Relaxed structures: ZrTi2VS8

One point defect at a time was put into ZrTi2VS8: S vacancy (site 3 of 4); Ti vacancy (site 1 of 2); Ti interstitial. The perfect cell has 36 atoms. Its lattice was held, and the atoms relaxed.

ZrTi2VS8 (P-1), spin-polarized, relaxed in r2SCAN:
{"group": "P-1", "cell": {"a": 5.511, "b": 6.98, "c": 7.027, "alpha": 119.59, "beta": 90.09, "gamma": 90.01}, "sites": [["S", "2i", 0.235, 0.1781, 0.8484], ["S", "2i", 0.2408, 0.6685, 0.8442], ["S", "2i", 0.249, 0.6549, 0.3335], ["S", "2i", 0.2497, 0.1806, 0.3353], ["Ti", "1a", 0, 0, 0], ["Ti", "1h", 0.5, 0.5, 0.5], ["V", "1c", 0, 0.5, 0], ["Zr", "1f", 0.5, 0, 0.5]]}

ZrTi2VS8 (P-1), spin-polarized, relaxed in PBEsol:
{"group": "P-1", "cell": {"a": 5.349, "b": 6.746, "c": 6.96, "alpha": 61.5, "beta": 89.85, "gamma": 89.98}, "sites": [["S", "2i", 0.2306, 0.1847, 0.6576], ["S", "2i", 0.2341, 0.6555, 0.6676], ["S", "2i", 0.2566, 0.1861, 0.1406], ["S", "2i", 0.2573, 0.6691, 0.1512], ["Ti", "1a", 0, 0, 0], ["Ti", "1h", 0.5, 0.5, 0.5], ["V", "1c", 0, 0.5, 0], ["Zr", "1f", 0.5, 0, 0.5]]}

A neutral S vacancy (site 3 of 4) in ZrTi2VS8 (P-1), 36-atom cell, spin-polarized, relaxed in r2SCAN:
35
Lattice="-5.5106 -3.863 -5.8135 5.5065 -7.0052 0.4828 -5.5163 -3.156 6.3068" pbc="T T T"
Zr -2.657 -7.445 -5.358
Ti 0.005 -10.792 -5.196
S -4.087 -5.542 -4.634
S -1.29 -7.131 -3.399
S -1.325 -10.685 -3.329
Ti -2.731 -5.368 -2.661
V 0.046 -8.936 -2.401
S -4.14 -3.671 -1.856
S -4.173 -7.153 -1.483
S 1.404 -7.164 -1.541
S -4.266 -10.772 -1.447
S -1.274 -1.685 -1.025
S -6.964 -5.366 -0.717
S -1.385 -5.352 -0.695
S -6.832 -8.799 -0.405
S -1.286 -8.808 -0.388
Zr -2.733 -3.473 0.197
Zr -2.93 -10.535 0.444
Ti -5.493 -7.071 0.411
Ti 0.034 -7.059 0.374
S -4.406 -5.119 1.397
S 1.275 -5.295 1.458
S 1.408 -8.635 1.67
S -4.087 -8.735 1.762
S -4.136 -12.242 1.908
S -1.368 -3.345 2.307
S -1.385 -6.866 2.452
S -6.823 -6.803 2.517
Ti -2.827 -1.747 3.131
V -0.052 -5.061 3.413
V -5.36 -5.288 3.487
Ti -2.827 -8.268 3.677
S -4.273 -3.356 4.24
S -4.218 -6.82 4.661
S -1.397 -8.531 5.476

A neutral S vacancy (site 3 of 4) in ZrTi2VS8 (P-1), 36-atom cell, spin-polarized, relaxed in PBEsol:
35
Lattice="-5.3501 -3.7212 -5.6278 5.3409 -6.9271 0.5913 -5.3554 -3.2279 6.2299" pbc="T T T"
Zr -2.57 -7.155 -5.196
S -4.054 -5.371 -4.429
S -1.204 -7.052 -3.229
S -1.35 -10.485 -3.095
Ti -2.666 -5.303 -2.498
V 0.041 -8.786 -2.209
S -4.078 -3.58 -1.755
S 1.437 -7.083 -1.383
S -3.979 -7.107 -1.348
S -4.167 -10.6 -1.216
S -1.413 -1.618 -0.973
S -6.637 -5.281 -0.622
S -1.246 -5.283 -0.622
S -6.74 -8.627 -0.379
S -1.338 -8.636 -0.335
Zr -2.704 -3.54 0.298
Zr -2.794 -10.44 0.65
Ti -5.353 -7.019 0.56
Ti 0.005 -6.948 0.593
Ti -5.351 -13.822 1.221
S 1.379 -5.264 1.537
S -4.241 -5.118 1.544
S 1.304 -8.579 1.775
S -4.065 -8.682 1.877
S -3.947 -12.158 2.129
S -1.23 -3.356 2.315
S -1.388 -6.809 2.542
S -6.691 -6.745 2.579
Ti -2.645 -1.678 3.025
V -0.001 -5.066 3.36
V -5.272 -5.224 3.615
Ti -2.819 -8.32 3.804
S -4.023 -3.421 4.214
S -4.229 -6.847 4.707
S -1.269 -8.486 5.491

A neutral Ti vacancy (site 1 of 2) in ZrTi2VS8 (P-1), 36-atom cell, spin-polarized, relaxed in r2SCAN:
{"group": "P-1", "cell": {"a": 8.893, "b": 8.923, "c": 8.954, "alpha": 86.25, "beta": 85.73, "gamma": 85.6}, "sites": [["S", "2i", 0.0746, 0.7532, 0.4154], ["S", "2i", 0.0824, 0.4184, 0.2681], ["S", "2i", 0.0944, 0.2489, 0.9147], ["S", "2i", 0.1058, 0.9077, 0.7406], ["S", "2i", 0.2374, 0.4219, 0.5761], ["S", "2i", 0.2388, 0.0886, 0.418], ["S", "2i", 0.2588, 0.5812, 0.91], ["S", "2i", 0.259, 0.9074, 0.0594], ["S", "2i", 0.4075, 0.0868, 0.7499], ["S", "2i", 0.4198, 0.2452, 0.0923], ["S", "2i", 0.4206, 0.7496, 0.594], ["S", "2i", 0.4259, 0.5795, 0.248], ["Ti", "1b", 0, 0, 0.5], ["Ti", "2i", 0.3243, 0.3304, 0.8407], ["Ti", "2i", 0.3418, 0.3334, 0.3282], ["V", "1g", 0, 0.5, 0.5], ["V", "2i", 0.3169, 0.8387, 0.834], ["Zr", "1c", 0, 0.5, 0], ["Zr", "2i", 0.3336, 0.836, 0.3236]]}

A neutral Ti vacancy (site 1 of 2) in ZrTi2VS8 (P-1), 36-atom cell, spin-polarized, relaxed in PBEsol:
{"group": "P-1", "cell": {"a": 8.611, "b": 8.767, "c": 8.827, "alpha": 88.1, "beta": 85.77, "gamma": 85.35}, "sites": [["S", "2i", 0.069, 0.747, 0.4075], ["S", "2i", 0.0742, 0.4009, 0.2661], ["S", "2i", 0.0869, 0.2469, 0.8974], ["S", "2i", 0.0973, 0.8983, 0.7378], ["S", "2i", 0.2464, 0.4319, 0.5786], ["S", "2i", 0.2482, 0.0911, 0.4374], ["S", "2i", 0.2632, 0.9241, 0.0585], ["S", "2i", 0.2649, 0.5848, 0.9176], ["S", "2i", 0.4025, 0.0814, 0.7393], ["S", "2i", 0.4128, 0.2356, 0.0893], ["S", "2i", 0.4131, 0.735, 0.5893], ["S", "2i", 0.4181, 0.5777, 0.2364], ["Ti", "1b", 0, 0, 0.5], ["Ti", "2i", 0.3268, 0.3306, 0.8362], ["Ti", "2i", 0.3399, 0.3314, 0.3298], ["V", "1g", 0, 0.5, 0.5], ["V", "2i", 0.3208, 0.8362, 0.8309], ["Zr", "1c", 0, 0.5, 0], ["Zr", "2i", 0.3307, 0.8391, 0.3196]]}

A neutral Ti interstitial in ZrTi2VS8 (P-1), 36-atom cell, spin-polarized, relaxed in r2SCAN:
37
Lattice="-5.5106 -3.863 -5.8135 5.5065 -7.0052 0.4828 -5.5163 -3.156 6.3068" pbc="T T T"
S -4.154 -5.504 -4.609
S -1.408 -7.286 -3.451
S -1.378 -10.691 -3.299
Ti -2.868 -5.474 -2.581
Ti -2.981 -8.921 -2.46
V 0.118 -8.96 -2.354
S -4.168 -3.712 -1.786
S -4.135 -7.148 -1.501
S 1.392 -7.138 -1.516
S -4.15 -10.655 -1.371
S -1.358 -1.713 -0.934
S -6.86 -5.384 -0.7
S -1.348 -5.339 -0.717
S -1.35 -8.797 -0.47
S -6.805 -8.774 -0.443
Ti 0.07 -7.043 0.33
Zr -2.716 -3.488 0.267
Ti -5.616 -7.037 0.658
Zr -2.797 -10.598 0.776
S 1.31 -5.215 1.382
S -4.182 -5.246 1.46
S -4.169 -8.697 1.688
S 1.353 -8.649 1.693
S -4.208 -12.314 1.929
S -1.34 -3.348 2.347
S -6.922 -6.876 2.515
S -1.369 -6.848 2.46
S -1.341 -10.294 2.777
Ti -2.73 -1.623 3.141
V -5.618 -5.065 3.373
V -2.642 -5.101 3.414
Ti -2.623 -8.481 3.518
S -4.129 -3.331 4.283
S -4.138 -6.762 4.433
S -1.348 -8.496 5.572
Ti -5.533 -3.174 6.274
Zr -2.742 -6.621 6.502

A neutral Ti interstitial in ZrTi2VS8 (P-1), 36-atom cell, spin-polarized, relaxed in PBEsol:
37
Lattice="-5.3501 -3.7212 -5.6278 5.3409 -6.9271 0.5913 -5.3554 -3.2279 6.2299" pbc="T T T"
S -4.101 -5.371 -4.418
S -1.277 -7.148 -3.262
S -1.334 -10.553 -3.046
Ti -2.776 -5.41 -2.447
Ti -2.823 -8.778 -2.23
V 0.113 -8.813 -2.17
S -4.095 -3.622 -1.679
S 1.459 -7.109 -1.411
S -4.05 -7.019 -1.323
S -4.128 -10.478 -1.195
S -1.437 -1.632 -0.977
S -6.622 -5.285 -0.594
S -1.21 -5.274 -0.645
S -1.315 -8.691 -0.286
S -6.643 -8.648 -0.326
Zr -2.594 -3.475 0.342
Ti 0.097 -6.967 0.443
Ti -5.466 -6.927 0.754
Zr -8.016 -10.381 0.867
Zr -2.764 -10.434 0.895
S 1.275 -5.186 1.441
S -4.049 -5.199 1.502
S -4.146 -8.602 1.832
S 1.263 -8.604 1.807
S -3.951 -12.251 2.174
S -1.242 -3.433 2.422
S -1.332 -6.803 2.501
S -6.816 -6.764 2.614
S -1.254 -10.24 2.891
Ti -2.665 -1.641 3.116
V -5.462 -5.054 3.388
V -2.603 -5.131 3.415
Ti -2.586 -8.418 3.624
S -3.999 -3.355 4.253
S -4.103 -6.725 4.454
S -1.251 -8.49 5.593
Ti -5.363 -3.237 6.21
